Relaxed structures: InMnO3

Biaxial strain was applied to InMnO3 in the (0001) plane. Positive strain is tensile. Indices refer to the conventional cell of the ordered crystal (P63/mmc). The atoms and the rest of the lattice relaxed, so that the only stress is the imposed one.

InMnO3 (P63/mmc), spin-polarized, not the ground state, relaxed in PBE+U (our DFT code):
{"group": "P6_3/mmc", "cell": {"a": 3.468, "c": 11.765}, "sites": [["In", "2a", 0, 0, 0], ["Mn", "2d", "1/3", "2/3", 0.75], ["O", "2b", 0, 0, 0.25], ["O", "4f", "1/3", "2/3", 0.5841]]}

InMnO3 (P63/mmc), -0.8% biaxial strain in the (0001) plane, spin-polarized, not the ground state, relaxed in PBEsol (GPAW):
{"group": "P6_3/mmc", "cell": {"a": 3.339, "c": 11.832}, "sites": [["In", "2a", 0, 0, 0], ["Mn", "2d", "1/3", "2/3", 0.75], ["O", "2b", 0, 0, 0.25], ["O", "4f", "1/3", "2/3", 0.5871]]}

InMnO3 (P63/mmc), -0.8% biaxial strain in the (0001) plane, spin-polarized, not the ground state, relaxed in PBE+U (our DFT code):
{"group": "P6_3/mmc", "cell": {"a": 3.44, "c": 11.851}, "sites": [["In", "2a", 0, 0, 0], ["Mn", "2d", "1/3", "2/3", 0.75], ["O", "2b", 0, 0, 0.25], ["O", "4f", "1/3", "2/3", 0.5848]]}

InMnO3 (P63/mmc), -1.6% biaxial strain in the (0001) plane, spin-polarized, not the ground state, relaxed in PBEsol (GPAW):
{"group": "P6_3/mmc", "cell": {"a": 3.312, "c": 11.918}, "sites": [["In", "2a", 0, 0, 0], ["Mn", "2d", "1/3", "2/3", 0.75], ["O", "2b", 0, 0, 0.25], ["O", "4f", "1/3", "2/3", 0.5878]]}

InMnO3 (P63/mmc), -1.6% biaxial strain in the (0001) plane, spin-polarized, not the ground state, relaxed in PBE+U (our DFT code):
{"group": "P6_3/mmc", "cell": {"a": 3.413, "c": 11.939}, "sites": [["In", "2a", 0, 0, 0], ["Mn", "2d", "1/3", "2/3", 0.75], ["O", "2b", 0, 0, 0.25], ["O", "4f", "1/3", "2/3", 0.5856]]}

InMnO3 (P63/mmc), -2.4% biaxial strain in the (0001) plane, spin-polarized, not the ground state, relaxed in PBEsol (GPAW):
{"group": "P6_3/mmc", "cell": {"a": 3.285, "c": 12.001}, "sites": [["In", "2a", 0, 0, 0], ["Mn", "2d", "1/3", "2/3", 0.75], ["O", "2b", 0, 0, 0.25], ["O", "4f", "1/3", "2/3", 0.5885]]}

InMnO3 (P63/mmc), -2.4% biaxial strain in the (0001) plane, spin-polarized, not the ground state, relaxed in PBE+U (our DFT code):
{"group": "P6_3/mmc", "cell": {"a": 3.385, "c": 12.027}, "sites": [["In", "2a", 0, 0, 0], ["Mn", "2d", "1/3", "2/3", 0.75], ["O", "2b", 0, 0, 0.25], ["O", "4f", "1/3", "2/3", 0.5863]]}

InMnO3 (P63/mmc), -2.4% biaxial strain in the (0001) plane, other dimensions held, spin-polarized, not the ground state, relaxed in PBEsol (GPAW):
{"group": "P6_3/mmc", "cell": {"a": 3.285, "c": 11.748}, "sites": [["In", "2a", 0, 0, 0], ["Mn", "2d", "1/3", "2/3", 0.75], ["O", "2b", 0, 0, 0.25], ["O", "4f", "1/3", "2/3", 0.5876]]}

InMnO3 (P63/mmc), -2.4% biaxial strain in the (0001) plane, other dimensions held, spin-polarized, not the ground state, relaxed in PBE+U (our DFT code):
{"group": "P6_3/mmc", "cell": {"a": 3.385, "c": 11.766}, "sites": [["In", "2a", 0, 0, 0], ["Mn", "2d", "1/3", "2/3", 0.75], ["O", "2b", 0, 0, 0.25], ["O", "4f", "1/3", "2/3", 0.5854]]}
